Relaxed structures: AuP

In AuP, every P atom was replaced by As or Sb. Each began in the structure of AuP, and the atoms and the lattice relaxed within its symmetry.

AuP (Imma), relaxed in PBEsol (Quantum ESPRESSO) (doubtful):
{"group": "Imma", "cell": {"a": 3.247, "b": 9.019, "c": 5.447}, "sites": [["Au", "4a", 0, 0, 0], ["P", "4e", 0, 0.25, 0.1144]]}

AuP (Imma), relaxed in OFR2 (VASP):
{"group": "Imma", "cell": {"a": 3.265, "b": 8.893, "c": 5.796}, "sites": [["Au", "4a", 0, 0, 0], ["P", "4e", 0, 0.25, 0.8775]]}

AuAs (Imma), relaxed in OFR2 (VASP):
{"group": "Imma", "cell": {"a": 3.623, "b": 10.236, "c": 4.315}, "sites": [["As", "4e", 0, 0.25, 0.0579], ["Au", "4a", 0, 0, 0]]}

AuAs (Imma), held on the lattice of AuP, relaxed in PBEsol (Quantum ESPRESSO) (doubtful):
{"group": "Imma", "cell": {"a": 3.244, "b": 8.998, "c": 5.497}, "sites": [["As", "4e", 0, 0.25, 0.0952], ["Au", "4a", 0, 0, 0]]}

AuAs (Imma), held on the lattice of AuP, relaxed in OFR2 (VASP):
{"group": "Imma", "cell": {"a": 3.264, "b": 8.89, "c": 5.803}, "sites": [["As", "4e", 0, 0.25, 0.8949], ["Au", "4a", 0, 0, 0]]}
